Crystal record: HgSiSe (P21/m)

This crystal was built from HgGeSe (P21/m) by replacing Ge by Si.

How was it computed?
VASP relaxed the cell in PBEsol, with PBE PAW potentials (Si, Se, Hg), a 500 eV cutoff, Gaussian smearing of 0.1 eV. That geometry also served for MGGAC (VASP). A copy was also relaxed with the machine-learned potential PET-OMat-S and r2SCAN (VASP).

Computing times, on virtual CPUs of a shared Intel Xeon server
Method | k-points | One run
PBEsol (VASP) | 9×9×4 | 2.1 min on 1 CPU
MGGAC (VASP) | 9×9×4 | 4 min on 1 CPU
r2SCAN (VASP) | 9×9×4 | 2.8 min on 2 CPUs
HSE06 (VASP) | 5×5×2 | 3.2 min on 12 CPUs
PET-OMat-S | n/a | under 1 s on 1 CPU
One run is the wall time to compute the 6-atom cell from scratch, at fixed geometry with those k-points, plus any analysis of its bands, orbitals and charges, which differs between methods.

The relaxed crystal lies within 0.1 Å of the higher symmetry P4/nmm. In a test of crystals so near a higher symmetry, about one in twenty had stopped over 1 meV per atom short of its minimum. In a related crystal, the refractive index at 589 nm still moved on a denser k-mesh. Optical values are for the mean permittivity over polarisations, from direct transitions, broadened by 0.1 eV or more, and lack excitons, local fields and phonons. They have a k-mesh of their own (14×14×6), which can leave them a few per cent off. Free electrons have Gaussian fillings of 0.2 eV here, and an assumed damping of 0.1 eV. In tests on known metals, the reflectance of orange or red light was typically 5 points off, but up to 30 in coloured ones such as copper and gold. In tests on known crystals, the index and extinction at 193 nm were typically 0.1 off, and at times 0.6. MGGAC is a meta-GGA whose exchange comes from a model hole and depends on the kinetic energy density alone.

Where are the atoms?
Monoclinic, P21/m (No. 11), with a = 3.790 Å, b = 3.790 Å, c = 9.183 Å, β = 90.0°
Si 2e (0.752, 1/4, 0.134)
Se 2e (0.250, 3/4, 0.138)
Hg 2e (0.750, 1/4, 0.428)

What is known of its stability?
At 0 K, PET-OMat-S finds no imaginary vibration in a supercell of 24 atoms.

What does the calculation predict?
Formation energy (eV/atom): PBEsol gives −0.014, PET-OMat-S gives 0.022, r2SCAN gives 0.070
Volume per atom (Å³): PBEsol gives 21.99, PET-OMat-S gives 25.79, r2SCAN gives 23.85
Reflectance at 589 nm (%): PBEsol gives 67.4, MGGAC gives 62.4, r2SCAN gives 62.8
Refractive index at 589 nm: PBEsol gives 2.82, MGGAC gives 3.30, r2SCAN gives 3.12
Extinction coefficient at 193 nm: PBEsol gives 1.87, MGGAC gives 1.68, r2SCAN gives 1.58
Bulk modulus (GPa): PET-OMat-S gives 13

It has no band gap in PBEsol.